Relaxed structures: BiTeI

The amount of Si in a sheet of strained BiTeI was varied, by putting it in place of one Bi atom in cells of 36, 21 and 12 atoms. In each cell the atoms relaxed at a fixed lattice.

A sheet of BiTeI, under +0.75% of biaxial strain in its plane, relaxed in PBE (GPAW):
3
Lattice="4.4573 0 0 -2.2287 3.8602 0 0 0 16.8308" pbc="T T F"
I 2.229 1.287 6.551
Bi 0 0 8.604
Te 0 2.573 10.289

Si substituting for Bi in a sheet of BiTeI, under +0.75% of biaxial strain in its plane, 8.33% Si, spin-polarized, relaxed in PBE (GPAW):
36
Lattice="13.372 7.7204 0 -13.372 7.7204 0 0 0 16.8308" pbc="T T F"
I 0 5.133 6.542
I -8.927 5.154 6.542
I 8.927 5.154 6.542
I -4.417 5.13 6.565
I 4.417 5.13 6.565
I -6.72 8.981 6.565
I 6.72 8.981 6.565
I -2.234 9.05 6.565
I 2.234 9.05 6.565
I -2.066 1.193 6.652
I 2.066 1.193 6.652
I 0 13.055 6.652
Bi -2.218 3.793 8.579
Bi 2.218 3.793 8.579
Bi -6.705 3.871 8.604
Bi 6.705 3.871 8.604
Bi -8.978 7.744 8.579
Bi -4.457 7.72 8.621
Bi 0 7.699 8.604
Bi 4.457 7.72 8.621
Bi 8.978 7.744 8.579
Bi -2.176 11.624 8.579
Bi 2.176 11.624 8.579
Si 0 0 8.787
Te 0 2.313 10.185
Te -11.369 6.564 10.185
Te 11.369 6.564 10.185
Te -4.463 2.577 10.276
Te 4.463 2.577 10.276
Te -6.719 6.439 10.276
Te -2.217 6.403 10.276
Te 2.217 6.403 10.276
Te 6.719 6.439 10.276
Te -4.436 10.319 10.276
Te 0 10.287 10.276
Te 4.436 10.319 10.276

Si substituting for Bi in a sheet of BiTeI, under +0.75% of biaxial strain in its plane, 14.3% Si, spin-polarized, relaxed in PBE (GPAW):
21
Lattice="-2.2287 11.5805 0 -8.9147 -7.7204 0 0 0 16.8308" pbc="T T F"
I -4.476 -2.615 6.561
I -8.942 -2.536 6.561
I -6.64 1.291 6.561
I -4.457 5.147 6.57
I -2.072 1.183 6.656
I -9.083 5.063 6.656
I -2.218 9.195 6.656
Bi -6.691 -3.896 8.591
Bi -8.943 0.022 8.591
Bi -4.424 0.013 8.591
Bi -2.232 3.779 8.582
Bi -6.755 3.904 8.582
Bi -4.385 7.759 8.582
Si 0 0 8.772
Te -8.923 -5.403 10.177
Te -2.003 -1.166 10.177
Te -9.132 2.709 10.177
Te -6.686 -1.287 10.266
Te -4.498 2.571 10.266
Te -2.206 6.4 10.266
Te -6.668 6.47 10.266

Si substituting for Bi in a sheet of BiTeI, under +0.75% of biaxial strain in its plane, 25% Si, spin-polarized, relaxed in PBE (GPAW):
12
Lattice="8.9147 0 0 -4.4573 7.7204 0 0 0 16.8308" pbc="T T F"
I 0 5.147 6.528
I 2.18 1.258 6.638
I 6.735 1.258 6.638
I 4.457 5.203 6.638
Bi 4.457 0.049 8.534
Bi 2.271 3.836 8.534
Bi 6.644 3.836 8.534
Si 0 0 8.94
Te 0 2.355 10.179
Te -2.418 6.543 10.179
Te 2.418 6.543 10.179
Te 4.457 2.573 10.253
